Relaxed structures: RbTl2InBr4

In RbTl2InBr4, one Tl atom in 8 (site 1 of 2) was replaced by Hg or Pb. All runs used one cell of 32 atoms, in which the atoms and the lattice relaxed.

Hg substituting for Tl (site 1 of 2) in RbTl2InBr4 (P2/m), 1 in 8, relaxed in r2SCAN:
{"group": "C2/m", "cell": {"a": 18.605, "b": 9.741, "c": 13.394, "beta": 90.04}, "sites": [["Br", "4i", 0.0001, 0.5, 0.7571], ["Br", "4i", 0.0021, 0, 0.7862], ["Br", "4i", 0.2447, 0.5, 0.774], ["Br", "4i", 0.2479, 0, 0.7362], ["Br", "8j", 0.1156, 0.222, 0.0033], ["Br", "8j", 0.1368, 0.2906, 0.5094], ["Hg", "2c", 0, 0, 0.5], ["In", "2a", 0, 0, 0], ["In", "2b", 0, 0.5, 0], ["In", "4i", 0.2395, 0, 0.4955], ["Rb", "8j", 0.1253, 0.2446, 0.2616], ["Tl", "2d", 0, 0.5, 0.5], ["Tl", "4i", 0.2498, 0, 0.9897], ["Tl", "8j", 0.1248, 0.2526, 0.7455]]}

Hg substituting for Tl (site 1 of 2) in RbTl2InBr4 (P2/m), 1 in 8, relaxed in PBEsol:
{"group": "C2/m", "cell": {"a": 18.62, "b": 9.35, "c": 13.126, "beta": 90.91}, "sites": [["Br", "4i", 0.0041, 0, 0.7465], ["Br", "4i", 0.0048, 0.5, 0.7298], ["Br", "4i", 0.2484, 0, 0.7423], ["Br", "4i", 0.25, 0.5, 0.7568], ["Br", "8j", 0.1214, 0.2605, 0.4992], ["Br", "8j", 0.1321, 0.2306, 0.9944], ["Hg", "2b", 0, 0.5, 0], ["In", "2c", 0, 0, 0.5], ["In", "2d", 0, 0.5, 0.5], ["In", "4i", 0.2498, 0.5, 0.001], ["Rb", "8j", 0.1223, 0.2529, 0.2441], ["Tl", "2a", 0, 0, 0], ["Tl", "4i", 0.2476, 0, 0.4969], ["Tl", "8j", 0.1268, 0.25, 0.7511]]}

Pb substituting for Tl (site 1 of 2) in RbTl2InBr4 (P2/m), 1 in 8, relaxed in r2SCAN:
{"group": "C2/m", "cell": {"a": 19.198, "b": 9.414, "c": 13.434, "beta": 90.25}, "sites": [["Br", "4i", 0.001, 0, 0.7495], ["Br", "4i", 0.0011, 0.5, 0.7653], ["Br", "4i", 0.2461, 0.5, 0.7564], ["Br", "4i", 0.2476, 0, 0.7458], ["Br", "8j", 0.1187, 0.2741, 0.9985], ["Br", "8j", 0.124, 0.2512, 0.5016], ["In", "2c", 0, 0, 0.5], ["In", "2d", 0, 0.5, 0.5], ["In", "4i", 0.2494, 0.5, 0.0005], ["Pb", "2b", 0, 0.5, 0], ["Rb", "8j", 0.1263, 0.2492, 0.2502], ["Tl", "2a", 0, 0, 0], ["Tl", "4i", 0.2499, 0, 0.498], ["Tl", "8j", 0.1246, 0.2484, 0.7492]]}

Pb substituting for Tl (site 1 of 2) in RbTl2InBr4 (P2/m), 1 in 8, relaxed in PBEsol:
{"group": "C2/m", "cell": {"a": 18.836, "b": 9.246, "c": 13.203, "beta": 90.45}, "sites": [["Br", "4i", 0.0016, 0.5, 0.7631], ["Br", "4i", 0.0019, 0, 0.7492], ["Br", "4i", 0.246, 0.5, 0.7564], ["Br", "4i", 0.2472, 0, 0.7469], ["Br", "8j", 0.12, 0.271, 0.9988], ["Br", "8j", 0.1237, 0.2516, 0.5028], ["In", "2c", 0, 0, 0.5], ["In", "2d", 0, 0.5, 0.5], ["In", "4i", 0.2483, 0, 0.9982], ["Pb", "2b", 0, 0.5, 0], ["Rb", "8j", 0.1262, 0.249, 0.2511], ["Tl", "2a", 0, 0, 0], ["Tl", "4i", 0.2498, 0, 0.4981], ["Tl", "8j", 0.1248, 0.2487, 0.7499]]}
